Relaxed structures: PdAuZn

Biaxial strain was applied to PdAuZn in the (001) plane. Positive strain is tensile. Indices refer to the conventional cell of the ordered crystal (Cm). The atoms and the rest of the lattice relaxed, so that the only stress is the imposed one.

PdAuZn (Cm), relaxed in PBEsol (our DFT code):
{"group": "Cm", "cell": {"a": 8.501, "b": 3.931, "c": 5.531, "beta": 103.74}, "sites": [["Au", "2a", 0.1554, 0.5, 0.3735], ["Au", "2a", 0.328, 0, 0.1853], ["Pd", "2a", 0.3252, 0, 0.6888], ["Pd", "2a", 0.4999, 0.5, 0.0022], ["Zn", "2a", 0.1666, 0.5, 0.8668], ["Zn", "2a", 0.4873, 0.5, 0.523]]}

PdAuZn (Cm), relaxed in r2SCAN+SOC (our DFT code):
{"group": "Cm", "cell": {"a": 8.549, "b": 3.95, "c": 5.567, "beta": 103.55}, "sites": [["Au", "2a", 0.1546, 0.5, 0.3746], ["Au", "2a", 0.3285, 0, 0.1858], ["Pd", "2a", 0.0012, 0, 0.0001], ["Pd", "2a", 0.3242, 0, 0.6887], ["Zn", "2a", 0.1677, 0.5, 0.8677], ["Zn", "2a", 0.4862, 0.5, 0.5228]]}

PdAuZn (Cm), relaxed in HSEsol (our DFT code):
{"group": "Cm", "cell": {"a": 8.469, "b": 3.937, "c": 5.528, "beta": 103.48}, "sites": [["Au", "2a", 0.1553, 0.5, 0.3731], ["Au", "2a", 0.3286, 0, 0.1856], ["Pd", "2a", 0.0006, 0, 0.0018], ["Pd", "2a", 0.3242, 0, 0.6882], ["Zn", "2a", 0.1675, 0.5, 0.8683], ["Zn", "2a", 0.4863, 0.5, 0.5227]]}

PdAuZn (Cm), relaxed in HSE06 (our DFT code):
{"group": "Cm", "cell": {"a": 8.568, "b": 3.981, "c": 5.593, "beta": 103.46}, "sites": [["Au", "2a", 0.1553, 0.5, 0.373], ["Au", "2a", 0.3289, 0, 0.1858], ["Pd", "2a", 0.001, 0, 0.0012], ["Pd", "2a", 0.3235, 0, 0.6881], ["Zn", "2a", 0.168, 0.5, 0.8689], ["Zn", "2a", 0.4858, 0.5, 0.5226]]}

PdAuZn (Cm), relaxed in LDA (SIESTA):
{"group": "Cm", "cell": {"a": 8.465, "b": 3.878, "c": 5.473, "beta": 104.36}, "sites": [["Au", "2a", 0.1558, 0.5, 0.3744], ["Au", "2a", 0.327, 0, 0.1834], ["Pd", "2a", 0.328, 0, 0.6883], ["Pd", "2a", 0.4987, 0.5, 0.0036], ["Zn", "2a", 0.1636, 0.5, 0.8647], ["Zn", "2a", 0.4892, 0.5, 0.5253]]}

PdAuZn (Cm), -0.75% biaxial strain in the (001) plane, relaxed in r2SCAN (our DFT code):
{"group": "Cm", "cell": {"a": 8.502, "b": 3.92, "c": 5.616, "beta": 103.0}, "sites": [["Au", "2a", 0.1542, 0.5, 0.3758], ["Au", "2a", 0.3285, 0, 0.1851], ["Pd", "2a", 0.0015, 0, 0.998], ["Pd", "2a", 0.3242, 0, 0.6889], ["Zn", "2a", 0.1679, 0.5, 0.867], ["Zn", "2a", 0.4862, 0.5, 0.525]]}

PdAuZn (Cm), -0.75% biaxial strain in the (001) plane, relaxed in PBEsol (our DFT code):
{"group": "Cm", "cell": {"a": 8.437, "b": 3.902, "c": 5.566, "beta": 103.21}, "sites": [["Au", "2a", 0.1552, 0.5, 0.3741], ["Au", "2a", 0.3281, 0, 0.1852], ["Pd", "2a", 0.0001, 0, 0.001], ["Pd", "2a", 0.325, 0, 0.689], ["Zn", "2a", 0.1668, 0.5, 0.8662], ["Zn", "2a", 0.4872, 0.5, 0.5242]]}

PdAuZn (Cm), -0.75% biaxial strain in the (001) plane, relaxed in HSEsol (our DFT code):
{"group": "Cm", "cell": {"a": 8.407, "b": 3.906, "c": 5.56, "beta": 102.94}, "sites": [["Au", "2a", 0.1551, 0.5, 0.3737], ["Au", "2a", 0.3286, 0, 0.1854], ["Pd", "2a", 0.0008, 0, 0.0007], ["Pd", "2a", 0.3241, 0, 0.6884], ["Zn", "2a", 0.1676, 0.5, 0.8677], ["Zn", "2a", 0.4863, 0.5, 0.5238]]}

PdAuZn (Cm), -0.75% biaxial strain in the (001) plane, relaxed in HSE06 (our DFT code):
{"group": "Cm", "cell": {"a": 8.502, "b": 3.951, "c": 5.626, "beta": 102.99}, "sites": [["Au", "2a", 0.1551, 0.5, 0.3736], ["Au", "2a", 0.3289, 0, 0.1855], ["Pd", "2a", 0.0011, 0, 0.0001], ["Pd", "2a", 0.3234, 0, 0.6883], ["Zn", "2a", 0.168, 0.5, 0.8684], ["Zn", "2a", 0.4858, 0.5, 0.5237]]}

PdAuZn (Cm), -0.75% biaxial strain in the (001) plane, relaxed in LDA (SIESTA):
{"group": "Cm", "cell": {"a": 8.4, "b": 3.849, "c": 5.507, "beta": 103.8}, "sites": [["Au", "2a", 0.1554, 0.5, 0.3749], ["Au", "2a", 0.3272, 0, 0.1834], ["Pd", "2a", 0.3276, 0, 0.6885], ["Pd", "2a", 0.4992, 0.5, 0.0024], ["Zn", "2a", 0.1641, 0.5, 0.864], ["Zn", "2a", 0.4889, 0.5, 0.5264]]}

PdAuZn (Cm), -1.5% biaxial strain in the (001) plane, relaxed in r2SCAN (our DFT code):
{"group": "Cm", "cell": {"a": 8.438, "b": 3.891, "c": 5.659, "beta": 102.58}, "sites": [["Au", "2a", 0.1542, 0.5, 0.3764], ["Au", "2a", 0.3285, 0, 0.1848], ["Pd", "2a", 0.0015, 0, 0.9968], ["Pd", "2a", 0.324, 0, 0.6891], ["Zn", "2a", 0.1679, 0.5, 0.8662], ["Zn", "2a", 0.4863, 0.5, 0.5265]]}

PdAuZn (Cm), -1.5% biaxial strain in the (001) plane, relaxed in PBEsol (our DFT code):
{"group": "Cm", "cell": {"a": 8.374, "b": 3.873, "c": 5.605, "beta": 102.79}, "sites": [["Au", "2a", 0.1551, 0.5, 0.3746], ["Au", "2a", 0.3282, 0, 0.185], ["Pd", "2a", 0.0003, 0, 0.9998], ["Pd", "2a", 0.3248, 0, 0.6892], ["Zn", "2a", 0.1669, 0.5, 0.8655], ["Zn", "2a", 0.4873, 0.5, 0.5255]]}

PdAuZn (Cm), -1.5% biaxial strain in the (001) plane, relaxed in HSEsol (our DFT code):
{"group": "Cm", "cell": {"a": 8.344, "b": 3.877, "c": 5.597, "beta": 102.41}, "sites": [["Au", "2a", 0.1549, 0.5, 0.3743], ["Au", "2a", 0.3286, 0, 0.1852], ["Pd", "2a", 0.001, 0, 0.9996], ["Pd", "2a", 0.3239, 0, 0.6886], ["Zn", "2a", 0.1677, 0.5, 0.8671], ["Zn", "2a", 0.4863, 0.5, 0.5249]]}

PdAuZn (Cm), -1.5% biaxial strain in the (001) plane, relaxed in HSE06 (our DFT code):
{"group": "Cm", "cell": {"a": 8.438, "b": 3.921, "c": 5.662, "beta": 102.45}, "sites": [["Au", "2a", 0.155, 0.5, 0.3743], ["Au", "2a", 0.3289, 0, 0.1853], ["Pd", "2a", 0.0013, 0, 0.999], ["Pd", "2a", 0.3233, 0, 0.6884], ["Zn", "2a", 0.1681, 0.5, 0.8678], ["Zn", "2a", 0.4859, 0.5, 0.5249]]}

PdAuZn (Cm), -1.5% biaxial strain in the (001) plane, relaxed in LDA (SIESTA):
{"group": "Cm", "cell": {"a": 8.337, "b": 3.82, "c": 5.544, "beta": 103.31}, "sites": [["Au", "2a", 0.1553, 0.5, 0.3755], ["Au", "2a", 0.3274, 0, 0.1834], ["Pd", "2a", 0.3271, 0, 0.6889], ["Pd", "2a", 0.4995, 0.5, 0.0013], ["Zn", "2a", 0.1644, 0.5, 0.8632], ["Zn", "2a", 0.4886, 0.5, 0.5274]]}

PdAuZn (Cm), -2.25% biaxial strain in the (001) plane, relaxed in r2SCAN (our DFT code):
{"group": "Cm", "cell": {"a": 8.373, "b": 3.861, "c": 5.715, "beta": 102.31}, "sites": [["Au", "2a", 0.1543, 0.5, 0.377], ["Au", "2a", 0.3285, 0, 0.1845], ["Pd", "2a", 0.0015, 0, 0.9953], ["Pd", "2a", 0.3237, 0, 0.6894], ["Zn", "2a", 0.1679, 0.5, 0.8653], ["Zn", "2a", 0.4865, 0.5, 0.5283]]}

PdAuZn (Cm), -2.25% biaxial strain in the (001) plane, relaxed in PBEsol (our DFT code):
{"group": "Cm", "cell": {"a": 8.31, "b": 3.843, "c": 5.654, "beta": 102.49}, "sites": [["Au", "2a", 0.1551, 0.5, 0.3752], ["Au", "2a", 0.3282, 0, 0.1847], ["Pd", "2a", 0.0003, 0, 0.9986], ["Pd", "2a", 0.3246, 0, 0.6895], ["Zn", "2a", 0.1668, 0.5, 0.8647], ["Zn", "2a", 0.4874, 0.5, 0.527]]}

PdAuZn (Cm), -2.25% biaxial strain in the (001) plane, relaxed in r2SCAN+SOC (our DFT code):
{"group": "Cm", "cell": {"a": 8.358, "b": 3.861, "c": 5.696, "beta": 102.3}, "sites": [["Au", "2a", 0.1544, 0.5, 0.3762], ["Au", "2a", 0.3286, 0, 0.1851], ["Pd", "2a", 0.0014, 0, 0.9965], ["Pd", "2a", 0.3237, 0, 0.6894], ["Zn", "2a", 0.1678, 0.5, 0.8654], ["Zn", "2a", 0.4866, 0.5, 0.5271]]}

PdAuZn (Cm), -2.25% biaxial strain in the (001) plane, relaxed in HSEsol (our DFT code):
{"group": "Cm", "cell": {"a": 8.28, "b": 3.847, "c": 5.639, "beta": 101.96}, "sites": [["Au", "2a", 0.1549, 0.5, 0.375], ["Au", "2a", 0.3287, 0, 0.1849], ["Pd", "2a", 0.001, 0, 0.9982], ["Pd", "2a", 0.3237, 0, 0.6888], ["Zn", "2a", 0.1678, 0.5, 0.8666], ["Zn", "2a", 0.4863, 0.5, 0.5262]]}

PdAuZn (Cm), -2.25% biaxial strain in the (001) plane, relaxed in HSE06 (our DFT code):
{"group": "Cm", "cell": {"a": 8.374, "b": 3.891, "c": 5.711, "beta": 102.01}, "sites": [["Au", "2a", 0.1549, 0.5, 0.375], ["Au", "2a", 0.3289, 0, 0.185], ["Pd", "2a", 0.0012, 0, 0.9975], ["Pd", "2a", 0.3231, 0, 0.6886], ["Zn", "2a", 0.1682, 0.5, 0.8673], ["Zn", "2a", 0.486, 0.5, 0.5263]]}

PdAuZn (Cm), -2.25% biaxial strain in the (001) plane, relaxed in LDA (SIESTA):
{"group": "Cm", "cell": {"a": 8.274, "b": 3.791, "c": 5.588, "beta": 102.93}, "sites": [["Au", "2a", 0.1553, 0.5, 0.376], ["Au", "2a", 0.3277, 0, 0.1832], ["Pd", "2a", 0.3267, 0, 0.6893], ["Pd", "2a", 0.4997, 0.5, 0.0002], ["Zn", "2a", 0.1645, 0.5, 0.8625], ["Zn", "2a", 0.4886, 0.5, 0.5286]]}

PdAuZn (Cm), -2.25% biaxial strain in the (001) plane, other dimensions held, relaxed in r2SCAN (our DFT code):
{"group": "Cm", "cell": {"a": 8.373, "b": 3.861, "c": 5.572, "beta": 103.21}, "sites": [["Au", "2a", 0.1548, 0.5, 0.3754], ["Au", "2a", 0.3281, 0, 0.185], ["Pd", "2a", 0.0005, 0, 0.9991], ["Pd", "2a", 0.325, 0, 0.6893], ["Zn", "2a", 0.1664, 0.5, 0.8649], ["Zn", "2a", 0.4875, 0.5, 0.526]]}

PdAuZn (Cm), -2.25% biaxial strain in the (001) plane, other dimensions held, relaxed in PBEsol (our DFT code):
{"group": "Cm", "cell": {"a": 8.31, "b": 3.843, "c": 5.524, "beta": 103.45}, "sites": [["Au", "2a", 0.1557, 0.5, 0.3739], ["Au", "2a", 0.3278, 0, 0.1851], ["Pd", "2a", 0.3256, 0, 0.6894], ["Pd", "2a", 0.4993, 0.5, 0.0016], ["Zn", "2a", 0.1655, 0.5, 0.8643], ["Zn", "2a", 0.4885, 0.5, 0.5253]]}

PdAuZn (Cm), -2.25% biaxial strain in the (001) plane, other dimensions held, relaxed in HSEsol (our DFT code):
{"group": "Cm", "cell": {"a": 8.28, "b": 3.847, "c": 5.522, "beta": 103.19}, "sites": [["Au", "2a", 0.1556, 0.5, 0.3737], ["Au", "2a", 0.3282, 0, 0.1853], ["Pd", "2a", 0.3249, 0, 0.6888], ["Pd", "2a", 0.4999, 0.5, 0.0012], ["Zn", "2a", 0.1662, 0.5, 0.8658], ["Zn", "2a", 0.4876, 0.5, 0.5249]]}

PdAuZn (Cm), -2.25% biaxial strain in the (001) plane, other dimensions held, relaxed in HSE06 (our DFT code):
{"group": "Cm", "cell": {"a": 8.374, "b": 3.891, "c": 5.587, "beta": 103.14}, "sites": [["Au", "2a", 0.1556, 0.5, 0.3737], ["Au", "2a", 0.3285, 0, 0.1854], ["Pd", "2a", 0.0002, 0, 0.0007], ["Pd", "2a", 0.3244, 0, 0.6887], ["Zn", "2a", 0.1666, 0.5, 0.8665], ["Zn", "2a", 0.4872, 0.5, 0.5248]]}

PdAuZn (Cm), -2.25% biaxial strain in the (001) plane, other dimensions held, relaxed in LDA (SIESTA):
{"group": "Cm", "cell": {"a": 8.274, "b": 3.791, "c": 5.466, "beta": 104.06}, "sites": [["Au", "2a", 0.156, 0.5, 0.3749], ["Au", "2a", 0.3271, 0, 0.1831], ["Pd", "2a", 0.3276, 0, 0.6888], ["Pd", "2a", 0.4985, 0.5, 0.0026], ["Zn", "2a", 0.1633, 0.5, 0.8627], ["Zn", "2a", 0.4899, 0.5, 0.5276]]}
